Relaxed structures: Si2GeSn

In Si2GeSn, one Sn atom in 7 was replaced by As or Bi. All runs used one cell of 28 atoms, in which the atoms and the lattice relaxed.

As substituting for Sn in Si2GeSn (R3m), 1 in 7, relaxed in PBEsol (VASP):
{"group": "R3", "cell": {"a": 10.696, "c": 19.956}, "sites": [["As", "3a", 0, 0, 0.6596], ["Ge", "3a", 0, 0, 0.0425], ["Ge", "9b", 0.0438, 0.2289, 0.7076], ["Ge", "9b", 0.1492, 0.7206, 0.0447], ["Si", "3a", 0, 0, 0.1613], ["Si", "3a", 0, 0, 0.5349], ["Si", "9b", 0.0456, 0.2338, 0.8282], ["Si", "9b", 0.0456, 0.2374, 0.1939], ["Si", "9b", 0.1417, 0.7129, 0.5296], ["Si", "9b", 0.1437, 0.7149, 0.1644], ["Sn", "9b", 0.0541, 0.2398, 0.3233], ["Sn", "9b", 0.1406, 0.7147, 0.6589]]}

Bi substituting for Sn in Si2GeSn (R3m), 1 in 7, relaxed in PBEsol (VASP):
{"group": "R3", "cell": {"a": 10.779, "c": 20.145}, "sites": [["Bi", "3a", 0, 0, 0.6591], ["Ge", "3a", 0, 0, 0.0431], ["Ge", "9b", 0.05, 0.2486, 0.7114], ["Ge", "9b", 0.1439, 0.7155, 0.0435], ["Si", "3a", 0, 0, 0.1619], ["Si", "3a", 0, 0, 0.5241], ["Si", "9b", 0.0471, 0.2374, 0.1957], ["Si", "9b", 0.0476, 0.2378, 0.83], ["Si", "9b", 0.1419, 0.7151, 0.1621], ["Si", "9b", 0.1427, 0.7144, 0.529], ["Sn", "9b", 0.0487, 0.2361, 0.3245], ["Sn", "9b", 0.1416, 0.7111, 0.6577]]}
